Relaxed structures: V3Pt4Ni

One point defect at a time was put into V3Pt4Ni: V-on-Ni antisite; Pt vacancy (next to 4 Pt and 8 V); Pt vacancy (next to 4 Ni, 4 Pt and 4 V). The perfect cell has 32 atoms. Its lattice was held, and the atoms relaxed.

V3Pt4Ni (Pmmm), relaxed in r2SCAN:
{"group": "Pmmm", "cell": {"a": 3.803, "b": 3.81, "c": 7.594}, "sites": [["Ni", "1c", 0, 0, 0.5], ["Pt", "1f", 0.5, 0.5, 0], ["Pt", "1h", 0.5, 0.5, 0.5], ["Pt", "2r", 0, 0.5, 0.2507], ["V", "1a", 0, 0, 0], ["V", "2s", 0.5, 0, 0.246]]}

V3Pt4Ni (Pmmm), relaxed in PBEsol:
{"group": "Pmmm", "cell": {"a": 3.782, "b": 3.789, "c": 7.561}, "sites": [["Ni", "1c", 0, 0, 0.5], ["Pt", "1f", 0.5, 0.5, 0], ["Pt", "1h", 0.5, 0.5, 0.5], ["Pt", "2r", 0, 0.5, 0.2504], ["V", "1a", 0, 0, 0], ["V", "2s", 0.5, 0, 0.2467]]}

A neutral V-on-Ni antisite in V3Pt4Ni (Pmmm), 32-atom cell, relaxed in r2SCAN:
{"group": "Fmmm", "cell": {"a": 7.621, "b": 15.189, "c": 15.211}, "sites": [["Ni", "4b", 0, 0, 0.5], ["Ni", "8i", 0, 0, 0.2488], ["Pt", "16j", 0.25, 0.25, 0.1249], ["Pt", "16k", 0.25, 0.1244, 0.25], ["Pt", "16n", 0.2472, 0, 0.3743], ["Pt", "16o", 0.2493, 0.1254, 0.5], ["V", "4a", 0, 0, 0], ["V", "8c", 0, 0.25, 0.25], ["V", "8h", 0, 0.247, 0], ["V", "16m", 0, 0.1252, 0.1243], ["V", "16m", 0, 0.1265, 0.375]]}

A neutral V-on-Ni antisite in V3Pt4Ni (Pmmm), 32-atom cell, relaxed in PBEsol:
{"group": "Fmmm", "cell": {"a": 7.578, "b": 15.122, "c": 15.127}, "sites": [["Ni", "4a", 0, 0, 0], ["Ni", "8i", 0, 0, 0.2513], ["Pt", "16j", 0.25, 0.25, 0.1249], ["Pt", "16k", 0.25, 0.1245, 0.25], ["Pt", "16n", 0.247, 0, 0.1256], ["Pt", "16o", 0.2499, 0.1255, 0.5], ["V", "4b", 0, 0, 0.5], ["V", "8c", 0, 0.25, 0.25], ["V", "8h", 0, 0.2476, 0.5], ["V", "16m", 0, 0.1251, 0.3757], ["V", "16m", 0, 0.1263, 0.1249]]}

A neutral Pt vacancy (next to 4 Pt and 8 V) in V3Pt4Ni (Pmmm), 32-atom cell, relaxed in r2SCAN:
{"group": "Fmmm", "cell": {"a": 7.621, "b": 15.189, "c": 15.211}, "sites": [["Ni", "16j", 0.25, 0.25, 0.1262], ["Pt", "4a", 0, 0, 0], ["Pt", "8c", 0, 0.25, 0.25], ["Pt", "8h", 0, 0.2498, 0.5], ["Pt", "8i", 0, 0, 0.251], ["Pt", "16m", 0, 0.1238, 0.378], ["Pt", "16m", 0, 0.1252, 0.1247], ["V", "16k", 0.25, 0.1235, 0.25], ["V", "16n", 0.2438, 0, 0.3779], ["V", "16o", 0.2401, 0.1188, 0.5]]}

A neutral Pt vacancy (next to 4 Pt and 8 V) in V3Pt4Ni (Pmmm), 32-atom cell, relaxed in PBEsol:
{"group": "Fmmm", "cell": {"a": 7.578, "b": 15.122, "c": 15.127}, "sites": [["Ni", "16j", 0.25, 0.25, 0.1258], ["Pt", "4b", 0, 0, 0.5], ["Pt", "8c", 0, 0.25, 0.25], ["Pt", "8h", 0, 0.2498, 0], ["Pt", "8i", 0, 0, 0.2491], ["Pt", "16m", 0, 0.1236, 0.1222], ["Pt", "16m", 0, 0.1251, 0.3752], ["V", "16k", 0.25, 0.1234, 0.25], ["V", "16n", 0.2442, 0, 0.1226], ["V", "16o", 0.2403, 0.1192, 0]]}

A neutral Pt vacancy (next to 4 Ni, 4 Pt and 4 V) in V3Pt4Ni (Pmmm), 32-atom cell, relaxed in r2SCAN:
{"group": "Fmmm", "cell": {"a": 7.621, "b": 15.189, "c": 15.211}, "sites": [["Ni", "16n", 0.2491, 0, 0.3765], ["Pt", "4b", 0, 0, 0.5], ["Pt", "8c", 0, 0.25, 0.25], ["Pt", "8h", 0, 0.2494, 0.5], ["Pt", "8i", 0, 0, 0.2471], ["Pt", "16m", 0, 0.1205, 0.1201], ["Pt", "16m", 0, 0.1245, 0.3741], ["V", "16j", 0.25, 0.25, 0.1248], ["V", "16k", 0.25, 0.1273, 0.25], ["V", "16o", 0.2422, 0.1219, 0]]}

A neutral Pt vacancy (next to 4 Ni, 4 Pt and 4 V) in V3Pt4Ni (Pmmm), 32-atom cell, relaxed in PBEsol:
{"group": "Fmmm", "cell": {"a": 7.578, "b": 15.122, "c": 15.127}, "sites": [["Ni", "16n", 0.2494, 0, 0.3762], ["Pt", "4b", 0, 0, 0.5], ["Pt", "8c", 0, 0.25, 0.25], ["Pt", "8h", 0, 0.2494, 0.5], ["Pt", "8i", 0, 0, 0.2477], ["Pt", "16m", 0, 0.1212, 0.121], ["Pt", "16m", 0, 0.1247, 0.3744], ["V", "16j", 0.25, 0.25, 0.1245], ["V", "16k", 0.25, 0.1268, 0.25], ["V", "16o", 0.2423, 0.1218, 0]]}
